TaVS5 (Amm2)

TaVS5 was modelled from TaNbO5 (Pm; itself made from Ta2O5 by substitution) by replacing O by S, then replacing Nb by V.

VASP relaxed the cell in PBEsol, with PBE PAW potentials (S, V_sv, Ta_pv), a 500 eV cutoff, Gaussian smearing of 0.1 eV. A copy was also relaxed with the machine-learned potential SevenNet-0.

Computing times, on virtual CPUs of a shared server
Method | k-points | One run
PBEsol (VASP) | 8×9×8 | 3.4 min on 6 CPUs
SevenNet-0 | n/a | under 1 s on 1 CPU
One run is the wall time to compute the 7-atom cell from scratch, at fixed geometry with those k-points, plus any analysis of its bands, orbitals and charges, which differs between methods.

A machine-learned potential finds that this structure, once disturbed, distorts and gains at least 129 meV per atom. The density of states is a broadened average over interpolated bands, and can be 20% or more from the value at the Fermi level itself. The formation energy's elemental references include the S8 molecule. Bulk TaVS5 was computed with parallel spins. At its relaxed geometry under PBEsol, one antiparallel start ends about 55 meV per magnetic atom higher, and no other order was tried.

data_TaVS5
_symmetry_space_group_name_H-M 'Amm2'
_symmetry_Int_Tables_number 38
_cell_length_a 4.553
_cell_length_b 4.641
_cell_length_c 15.075
_cell_angle_alpha 90
_cell_angle_beta 90
_cell_angle_gamma 90
loop_
_atom_site_label
_atom_site_fract_x
_atom_site_fract_y
_atom_site_fract_z
S1 0.5 0 0.8348
S2 0.5 0 0.181
S3 0 0 0.327
S4 0 0 0.6815
S5 0 0 0.9957
V1 0 0 0.8386
Ta1 0 0 0.1414

Formation energy (eV/atom): PBEsol gives −0.512, SevenNet-0 gives −0.483
Spin moment per atom (μB): PBEsol gives 0.07
Volume per atom (Å³): PBEsol gives 22.75, SevenNet-0 gives 23.50
Density of states at E_F (states/eV per atom): PBEsol gives 0.55

It has no band gap in PBEsol, and the states at the Fermi level are mainly S p and V d. Local-orbital vdW-DF-cx in the program SIESTA disagrees on the formation energy, giving −0.691 eV/atom.

At 0 K, SevenNet-0 finds it unstable, with imaginary vibration at the zone centre (down to 324i cm⁻¹).